Tl2Ti2V2O11 (C2/m)

The starting structure is that of Bi2Ti4O11 (C2/m), with the Ti on one of its sites replaced by V, and Bi replaced by Tl.

Method
VASP relaxed the atoms and the lattice in PBE+U, with PBE PAW potentials (O, Ti_pv, V_pv, Tl_d), a 520 eV cutoff, Gaussian smearing of 0.05 eV, U = 3.25 eV on V d and 6×6×6 k-points along the computed cell's own vectors. r2SCAN was run once at that geometry, with no U, from the same starting spins. The spins are collinear and spin–orbit coupling is left out, so no moment has an orbital part. An atom's moment is the part within a sphere round it, so the atoms' moments needn't add up to the cell's. In a test, such moments on V to Ni lay typically 0.2 to 0.4 μB from measured ordered moments. In a test, a search of spin orders like the one below ended with antiparallel spins for three in four known antiferromagnets, and with parallel ones for seven in eight ferromagnets.

Computing times, on virtual CPUs of a shared server
Method | k-points | Work | Runs | Total CPU time
PBE+U (VASP) | 6×6×6 | 1 cell of 17 atoms, relaxed | 6 | 6.2 h
r2SCAN (VASP) | 6×6×6 | 1 cell of 17 atoms, fixed geometry | 1 | 76 min
A total includes any relaxation, mostly from another method's geometry, and further runs for band edges, spin states, other properties or references, whose cells and meshes can differ.

In a metal, r2SCAN tends to overstate moments. The PBE+U formation energy is against the pure elements, each relaxed by the same method but with no U on V. It includes the fitted corrections of Wang et al. (2021) that the Materials Project uses: −0.687 eV for each O and −1.700 eV for each V. In a test on known compounds, such values lay typically 0.05 eV per atom from measured enthalpies, and over 0.18 in one case of ten. It doesn't show whether the crystal is stable against other compounds.

Structure
The crystal is monoclinic (C2/m). Its 17-atom cell in fractional coordinates:
a, b, c = 3.661, 7.913, 7.876 Å; α, β, γ = 81.79°, 103.44°, 103.37°
O 0.6843 0.3407 0.028
O 0.3157 0.6593 0.972
O 0.6337 0.9075 0.3599
O 0.3663 0.0925 0.6401
O 0.4486 0.5562 0.341
O 0.5514 0.4438 0.659
O 0.8091 0.8492 0.769
O 0.1909 0.1508 0.231
O 0.1584 0.7211 0.5957
O 0.8416 0.2789 0.4043
O 0.5 0 0
Ti 0.6207 0.7244 0.517
Ti 0.3793 0.2756 0.483
V 0.6557 0.1146 0.1968
V 0.3443 0.8854 0.8032
Tl 0.1225 0.4007 0.8443
Tl 0.8775 0.5993 0.1557

Spin moments in μB, in the same order of atoms:
PBE+U: −0.01 −0.01 −0.02 −0.02 0.01 0.01 −0.10 −0.10 −0.01 −0.01 −0.19 0.05 0.05 0.95 0.95 0.02 0.02
r2SCAN: 0.00 0.00 0.00 0.00 0.01 0.01 −0.08 −0.08 0.00 0.00 −0.15 0.05 0.05 0.85 0.85 0.02 0.02

Results
Property | Method and value
Net spin moment of the 17-atom cell | PBE+U gives 1.64 μB, r2SCAN gives 1.63 μB
Formation energy | PBE+U gives −2.352 eV/atom
Volume | PBE+U gives 12.64 Å³ per atom

In PBE+U the state given has parallel spins, and no gap or one of under 0.1 eV. Its spins started with sizes of 0.6 μB on Ti and 3 μB on V. The crystal was first relaxed from a start with parallel spins, and one other pattern of signs was then tried at that geometry. The first state is the one given. The other had antiparallel spins that cancel, and lay 166 meV per atom of V above it. An order that wasn't tried may lie lower. The relaxation kept the symmetry of the atoms and their starting spins. Any distortions of under 0.02 Å were then averaged out.